Ir2Rh7 (P-31m)

The starting structure is a calculated one from the Alexandria database (agm005532537).

How was it computed?
Structure relaxed by r2SCAN in our DFT code. Also run on that structure: the hybrid HSE06 (our DFT code). Relaxed separately: PBEsol (our DFT code) and the machine-learned potential PET-OMat-S.

Computing times, on virtual CPUs of a shared AMD EPYC server
Method | k-points | One run
r2SCAN (our DFT code) | 7×7×5 | 53 s on 1 CPU
r2SCAN (VASP) | 7×7×5 | not given
PBEsol (our DFT code) | 7×7×5 | 22 s on 1 CPU
r2SCAN-L (VASP) | 7×7×5 | not given
r2SCAN+SOC (our DFT code) | 7×7×5 | 56 s on 2 CPUs
HSE06 (our DFT code) | 7×7×5 | 62 s on 6 CPUs
PET-OMat-S | n/a | under 1 s on 1 CPU
One run is the wall time to compute the 9-atom cell from scratch, at fixed geometry with those k-points, plus any analysis of its bands, orbitals and charges, which differs between methods.

HSE06 tends to make a metal's bands too wide and its moments too large, so a GGA is often nearer to measurement. The density of states is a broadened average over interpolated bands, and can be 20% or more from the value at the Fermi level itself.

What does the calculation predict?
Property | r2SCAN | HSE06 | PBEsol | PET-OMat-S
Formation energy (eV/atom) | −0.014 | n/a | −0.013 | −0.017
Volume per atom (Å³) | 13.82 | n/a | 13.62 | 14.13
Bulk modulus (GPa) | n/a | n/a | 317 | 264
Density of states at E_F (states/eV per atom) | 1.17 | 0.84 | 1.19 | n/a
Shear modulus (GPa) | n/a | n/a | 190 | 157
Debye temperature from elasticity (K) | n/a | n/a | 493 | 451
Highest phonon at Γ (cm⁻¹) | n/a | n/a | 234 | 217

It has no band gap in r2SCAN, and the states at the Fermi level are mainly Rh d. It has none in HSE06 either.

What is known of its stability?
At 0 K, PBEsol finds no imaginary vibration at the zone centre.

Where are the atoms?
data_Ir2Rh7
_symmetry_space_group_name_H-M 'P-31m'
_symmetry_Int_Tables_number 162
_cell_length_a 4.668
_cell_length_b 4.668
_cell_length_c 6.59
_cell_angle_alpha 90
_cell_angle_beta 90
_cell_angle_gamma 120
loop_
_atom_site_label
_atom_site_fract_x
_atom_site_fract_y
_atom_site_fract_z
Rh1 0 0 0
Rh2 0 0.3352 0.3327
Ir1 0.3333 0.6667 0